Relaxed structures: V2O5

Biaxial strain was applied to V2O5 in the (010) plane. Positive strain is tensile. The atoms and the rest of the lattice relaxed, so that the only stress is the imposed one.

V2O5 (C2/c), +1.5% biaxial strain in the (010) plane, relaxed in r2SCAN:
{"group": "C2/c", "cell": {"a": 12.025, "b": 4.594, "c": 5.423, "beta": 103.83}, "sites": [["O", "4e", 0, 0.1148, 0.25], ["O", "8f", 0.1099, 0.4414, 0.9879], ["O", "8f", 0.2044, 0.0649, 0.6336], ["V", "8f", 0.1406, 0.2387, 0.2413]]}

V2O5 (C2/c), +1.5% biaxial strain in the (010) plane, relaxed in PBEsol:
{"group": "C2/c", "cell": {"a": 12.031, "b": 4.584, "c": 5.384, "beta": 103.68}, "sites": [["O", "4e", 0, 0.1154, 0.25], ["O", "8f", 0.1108, 0.4453, 0.9898], ["O", "8f", 0.2047, 0.0655, 0.6326], ["V", "8f", 0.1408, 0.2385, 0.2447]]}

V2O5 (C2/c), +1.5% biaxial strain in the (010) plane, relaxed in r2SCAN+D3(BJ)-ATM:
{"group": "C2/c", "cell": {"a": 12.01, "b": 4.582, "c": 5.396, "beta": 103.97}, "sites": [["O", "4e", 0, 0.1126, 0.25], ["O", "8f", 0.1095, 0.4409, 0.9863], ["O", "8f", 0.2045, 0.0661, 0.6332], ["V", "8f", 0.1404, 0.2381, 0.2416]]}

V2O5 (C2/c), +3% biaxial strain in the (010) plane, relaxed in r2SCAN:
{"group": "C2/c", "cell": {"a": 12.202, "b": 4.546, "c": 5.503, "beta": 103.83}, "sites": [["O", "4e", 0, 0.1153, 0.25], ["O", "8f", 0.1104, 0.4452, 0.9929], ["O", "8f", 0.2048, 0.0615, 0.6351], ["V", "8f", 0.1398, 0.239, 0.242]]}

V2O5 (C2/c), +3% biaxial strain in the (010) plane, relaxed in PBEsol:
{"group": "C2/c", "cell": {"a": 12.209, "b": 4.533, "c": 5.464, "beta": 103.68}, "sites": [["O", "4e", 0, 0.1161, 0.25], ["O", "8f", 0.1112, 0.449, 0.9949], ["O", "8f", 0.2052, 0.0622, 0.634], ["V", "8f", 0.1401, 0.2387, 0.2455]]}

V2O5 (C2/c), +3% biaxial strain in the (010) plane, relaxed in r2SCAN+D3(BJ)-ATM:
{"group": "C2/c", "cell": {"a": 12.187, "b": 4.533, "c": 5.476, "beta": 103.97}, "sites": [["O", "4e", 0, 0.1129, 0.25], ["O", "8f", 0.1099, 0.4447, 0.9917], ["O", "8f", 0.2049, 0.0628, 0.6344], ["V", "8f", 0.1397, 0.238, 0.2425]]}

V2O5 (C2/c), +4.5% biaxial strain in the (010) plane, relaxed in r2SCAN:
{"group": "C2/c", "cell": {"a": 12.38, "b": 4.503, "c": 5.584, "beta": 103.83}, "sites": [["O", "4e", 0, 0.1164, 0.25], ["O", "8f", 0.1108, 0.4489, 0.9967], ["O", "8f", 0.205, 0.0578, 0.6378], ["V", "8f", 0.1389, 0.2399, 0.2419]]}

V2O5 (C2/c), +4.5% biaxial strain in the (010) plane, relaxed in PBEsol:
{"group": "C2/c", "cell": {"a": 12.387, "b": 4.487, "c": 5.543, "beta": 103.68}, "sites": [["O", "4e", 0, 0.1173, 0.25], ["O", "8f", 0.1116, 0.4526, 0.9989], ["O", "8f", 0.2054, 0.0588, 0.6364], ["V", "8f", 0.1393, 0.2394, 0.2456]]}

V2O5 (C2/c), +4.5% biaxial strain in the (010) plane, relaxed in r2SCAN+D3(BJ)-ATM:
{"group": "C2/c", "cell": {"a": 12.365, "b": 4.488, "c": 5.555, "beta": 103.97}, "sites": [["O", "4e", 0, 0.1136, 0.25], ["O", "8f", 0.1103, 0.4485, 0.996], ["O", "8f", 0.2051, 0.0592, 0.6365], ["V", "8f", 0.1388, 0.2386, 0.2426]]}

V2O5 (C2/c), +4.5% biaxial strain in the (010) plane, other dimensions held, relaxed in r2SCAN:
{"group": "C2/c", "cell": {"a": 12.38, "b": 4.647, "c": 5.584, "beta": 103.83}, "sites": [["O", "4e", 0, 0.1294, 0.25], ["O", "8f", 0.1131, 0.4462, 0.9971], ["O", "8f", 0.2034, 0.0553, 0.6384], ["V", "8f", 0.1399, 0.2413, 0.2404]]}

V2O5 (C2/c), +4.5% biaxial strain in the (010) plane, other dimensions held, relaxed in PBEsol:
{"group": "C2/c", "cell": {"a": 12.387, "b": 4.639, "c": 5.543, "beta": 103.68}, "sites": [["O", "4e", 0, 0.1321, 0.25], ["O", "8f", 0.1145, 0.4498, 0.9993], ["O", "8f", 0.2036, 0.0563, 0.6369], ["V", "8f", 0.1405, 0.2413, 0.2441]]}

V2O5 (C2/c), +4.5% biaxial strain in the (010) plane, other dimensions held, relaxed in r2SCAN+D3(BJ)-ATM:
{"group": "C2/c", "cell": {"a": 12.365, "b": 4.635, "c": 5.555, "beta": 103.97}, "sites": [["O", "4e", 0, 0.1269, 0.25], ["O", "8f", 0.1127, 0.4458, 0.9966], ["O", "8f", 0.2035, 0.0569, 0.6369], ["V", "8f", 0.1399, 0.2399, 0.2411]]}
